Relaxed structures: NbWS2Se2

One point defect at a time was put into a sheet of NbWS2Se2: Se-on-S antisite (next to 1 Nb and 2 W); W vacancy; Se vacancy (next to 2 Nb and 1 W). The perfect cell has 36 atoms. Its lattice was held, and the atoms relaxed.

A neutral Se-on-S antisite (next to 1 Nb and 2 W) in a sheet of NbWS2Se2, 36-atom cell, relaxed in PBEsol:
36
Lattice="-5.7208 9.8909 0 -5.7208 -9.8909 0 0 0 16.2694" pbc="T T F"
Se -4.748 -4.944 6.499
Se -7.649 -3.297 6.548
Se -1.928 -3.297 6.54
Se -10.467 -1.649 6.505
Se -4.746 -1.647 6.505
Se -1.923 0 6.543
Se -10.467 1.649 6.505
Se -4.746 1.647 6.505
Se -7.649 3.297 6.548
Se -1.928 3.297 6.54
Se -4.748 4.944 6.499
Se -7.651 0 6.61
Nb -5.694 -6.59 8.232
W -2.89 -4.943 8.219
Nb -5.685 -3.3 8.234
W -8.626 -1.68 8.24
W -2.883 -1.647 8.219
Nb -11.408 0 8.238
W -2.883 1.647 8.219
W -8.626 1.68 8.24
Nb -5.685 3.3 8.234
W -2.89 4.943 8.219
Nb -5.694 6.59 8.232
Nb -5.661 0 8.252
S -4.738 -4.943 9.744
S -7.661 -3.315 9.711
S -1.942 -3.296 9.705
S -1.94 0 9.705
S -7.661 3.315 9.711
S -1.942 3.296 9.705
S -4.738 4.943 9.744
S -10.474 -1.656 9.753
S -4.722 -1.657 9.751
S -10.474 1.656 9.753
S -4.722 1.657 9.751
Se -7.659 0 9.9

A neutral W vacancy in a sheet of NbWS2Se2, 36-atom cell, relaxed in PBEsol:
35
Lattice="-5.7208 9.8909 0 -5.7208 -9.8909 0 0 0 16.2694" pbc="T T F"
Se -7.632 -3.324 6.528
Se -1.911 -3.27 6.528
Se -4.75 -1.673 6.454
Se -7.632 -0.091 6.495
Se -4.748 1.648 6.496
Se -7.632 3.388 6.495
Se -4.75 4.97 6.454
Se -7.587 -6.619 6.572
Se -4.71 -4.996 6.59
Se -10.431 -1.598 6.59
Se -1.866 0.025 6.572
Se -10.25 1.648 6.586
Nb -5.679 -3.281 8.239
W -2.913 -1.628 8.205
Nb -5.732 -0.031 8.187
W -2.87 1.648 8.23
Nb -5.732 3.328 8.187
W -2.913 4.925 8.205
Nb -5.679 6.578 8.239
Nb -5.67 -9.788 8.344
Nb -5.67 -6.697 8.344
W -2.84 -4.858 8.27
W -8.561 -1.736 8.27
S -7.755 -0.012 9.569
S -7.755 3.309 9.569
S -7.652 -3.391 9.727
S -1.932 -3.203 9.727
S -4.758 -1.627 9.749
S -1.989 -0.017 9.722
S -4.81 1.648 9.698
S -1.989 3.314 9.722
S -4.758 4.924 9.749
S -4.721 -4.945 9.768
S -10.442 -1.649 9.768
S -4.894 -8.242 9.977

A neutral Se vacancy (next to 2 Nb and 1 W) in a sheet of NbWS2Se2, 36-atom cell, relaxed in PBEsol:
35
Lattice="-5.7208 9.8909 0 -5.7208 -9.8909 0 0 0 16.2694" pbc="T T F"
Se -4.757 -5.008 6.508
Se -7.67 -3.25 6.545
Se -1.949 -3.343 6.545
Se -4.744 -1.656 6.508
Se -10.478 -1.586 6.508
Se -1.907 0.002 6.536
Se -4.701 1.648 6.508
Se -1.907 3.295 6.536
Se -4.744 4.952 6.508
Se -7.689 0.041 6.583
Se -7.689 3.256 6.583
W -2.909 -4.989 8.25
Nb -5.705 -3.318 8.216
W -2.874 -1.669 8.209
W -8.63 -1.605 8.25
Nb -5.67 0.014 8.235
W -2.832 1.648 8.232
Nb -5.67 3.283 8.235
W -2.874 4.965 8.209
Nb -5.705 6.615 8.216
Nb -5.778 -6.5 8.29
Nb -0.057 -0.094 8.29
W -8.463 1.648 8.348
S -10.463 1.648 9.461
S -7.673 -3.273 9.7
S -1.952 -3.321 9.7
S -4.731 -1.662 9.719
S -4.689 1.648 9.749
S -4.731 4.959 9.719
S -4.769 -4.922 9.799
S -7.594 -0.028 9.777
S -1.975 -0.043 9.757
S -7.594 3.325 9.777
S -1.975 3.34 9.757
S -4.769 8.219 9.799
